Relaxed structures from a DFT study of Mo on Sc's site in Sc2O3 (Ia-3)

They can include metastable forms and reference structures, such as a clean host or a free molecule. Learned potentials proposed many of the starting structures, and made any amorphous part.

A periodic cell (MoO48Sc31, net moment 3 μB), relaxed in DD-RSH-CAM:
80
Lattice="0 0 -9.8336 0 9.8336 0 9.8336 0 0" pbc="T T T"
O 3.531 1.293 -8.895
O 6.297 3.623 -8.894
O 1.382 6.206 -8.893
O 8.443 8.539 -8.875
O 6.205 0.942 -8.453
O 8.871 1.389 -8.542
O 0.94 3.531 -8.543
O 3.62 3.972 -8.453
O 8.537 5.859 -8.454
O 5.858 6.301 -8.542
O 3.973 8.452 -8.541
O 1.293 8.872 -8.447
Sc 4.915 2.457 -7.73
Sc 9.832 7.371 -7.728
Sc 2.807 0.002 -7.38
Sc 7.724 0 -7.374
Sc 2.105 4.916 -7.378
Sc 7.021 4.918 -7.379
Sc 0.001 2.457 -7.028
Sc 4.914 7.376 -7.025
O 1.292 0.941 -6.305
O 8.538 3.974 -6.303
O 3.621 5.859 -6.302
O 6.209 8.891 -6.301
O 3.971 1.382 -6.215
O 5.858 3.534 -6.214
O 0.941 6.298 -6.213
O 8.89 8.45 -6.21
O 8.451 1.295 -5.862
O 1.382 3.621 -5.864
O 6.298 6.212 -5.862
O 3.531 8.539 -5.862
Sc 4.916 0 -4.919
Sc 9.833 -0.001 -4.919
Sc 2.456 2.106 -4.92
Sc 7.375 2.81 -4.921
Sc -0.001 4.916 -4.919
Sc 4.915 4.917 -4.919
Sc 2.457 7.022 -4.918
Sc 7.375 7.728 -4.919
O 6.3 1.294 -3.976
O 3.533 3.622 -3.977
O 8.45 6.212 -3.975
O 1.381 8.538 -3.976
O 0.941 1.384 -3.629
O 8.89 3.535 -3.626
O 3.973 6.299 -3.624
O 5.86 8.451 -3.624
O 3.622 0.942 -3.538
O 6.211 3.974 -3.537
O 1.293 5.859 -3.535
O 8.539 8.892 -3.534
Sc 4.917 2.457 -2.814
Sc 9.829 7.377 -2.81
Sc 2.107 -0.001 -2.465
Sc 2.81 4.915 -2.46
Sc 7.727 4.917 -2.46
Sc 7.024 9.83 -2.459
Sc -0.001 2.462 -2.111
Sc 4.916 7.376 -2.108
O 8.538 0.961 -1.392
O 1.294 3.974 -1.384
O 6.211 5.86 -1.385
O 3.625 8.891 -1.386
O 5.858 1.382 -1.298
O 3.973 3.532 -1.296
O 8.891 6.302 -1.296
O 0.96 8.444 -1.297
O 1.388 1.294 -0.964
O 8.448 3.626 -0.945
O 3.534 6.21 -0.945
O 6.301 8.54 -0.944
Sc 4.915 -0.001 -0.003
Mo 9.832 -0.001 -0.003
Sc 7.37 2.108 -0.003
Sc 2.455 2.808 0
Sc 4.915 4.917 -0.002
Sc 9.832 4.917 -0.002
Sc 7.376 7.025 -0.005
Sc 2.462 7.725 -0.002

A periodic cell (MoO48Sc31, charge -1, net moment 2 μB), relaxed in DD-RSH-CAM:
80
Lattice="0 0 -9.8336 0 9.8336 0 9.8336 0 0" pbc="T T T"
Mo 0.077 0.077 -9.758
Sc 2.394 2.756 -9.796
Sc 7.387 7.046 -9.829
O 3.579 1.295 -8.925
O 6.286 3.626 -8.894
O 1.382 6.194 -8.901
O 8.443 8.549 -8.836
O 3.977 8.457 -8.55
O 6.193 0.934 -8.453
O 8.779 1.439 -8.521
O 0.91 3.579 -8.541
O 8.527 5.86 -8.458
O 5.852 6.306 -8.541
O 3.607 3.961 -8.446
O 1.314 8.779 -8.396
Sc 4.914 2.451 -7.738
Sc 9.823 7.369 -7.722
Sc 2.755 0.04 -7.441
Sc 7.714 0.002 -7.378
Sc 2.096 4.915 -7.385
Sc 7.021 4.916 -7.379
Sc 0.039 2.396 -7.08
Sc 4.902 7.388 -7.026
O 1.294 0.911 -6.257
O 8.535 3.978 -6.306
O 3.619 5.859 -6.303
O 6.202 8.889 -6.299
O 3.96 1.39 -6.228
O 5.858 3.533 -6.216
O 0.941 6.288 -6.209
O 8.883 8.441 -6.191
O 8.457 1.286 -5.857
O 1.389 3.608 -5.874
O 6.296 6.213 -5.857
O 3.529 8.536 -5.858
Sc 2.45 2.097 -4.921
Sc 7.387 2.809 -4.933
Sc 4.914 4.916 -4.921
Sc 9.831 4.903 -4.929
Sc 2.457 7.022 -4.92
Sc 7.375 7.727 -4.913
Sc 4.905 9.832 -4.933
Sc 9.83 9.83 -4.911
O 6.304 1.294 -3.982
O 3.533 3.62 -3.977
O 8.453 6.212 -3.973
O 1.377 8.528 -3.975
O 0.933 1.383 -3.642
O 8.888 3.537 -3.632
O 3.978 6.296 -3.622
O 5.862 8.454 -3.623
O 3.626 0.942 -3.549
O 6.212 3.978 -3.539
O 1.293 5.853 -3.531
O 8.541 8.889 -3.52
Sc 4.915 2.457 -2.813
Sc 0.006 7.388 -2.79
Sc 7.726 4.923 -2.459
Sc 2.114 9.824 -2.467
Sc 7.045 0.007 -2.448
Sc 2.807 4.903 -2.447
Sc 0.001 2.458 -2.12
Sc 4.922 7.377 -2.109
O 8.548 1 -1.391
O 1.285 3.978 -1.378
O 6.211 5.863 -1.382
O 3.644 8.884 -1.395
O 5.859 1.378 -1.307
O 3.977 3.53 -1.3
O 8.887 6.316 -1.294
O 0.999 8.444 -1.287
O 1.439 1.315 -1.056
O 8.44 3.645 -0.952
O 3.536 6.203 -0.947
O 6.315 8.542 -0.947
Sc 7.369 2.115 -0.011
Sc 4.902 4.907 -0.003
Sc 9.829 4.925 -0.005
Sc 2.457 7.715 -0.001
Sc 4.923 9.83 -0.005
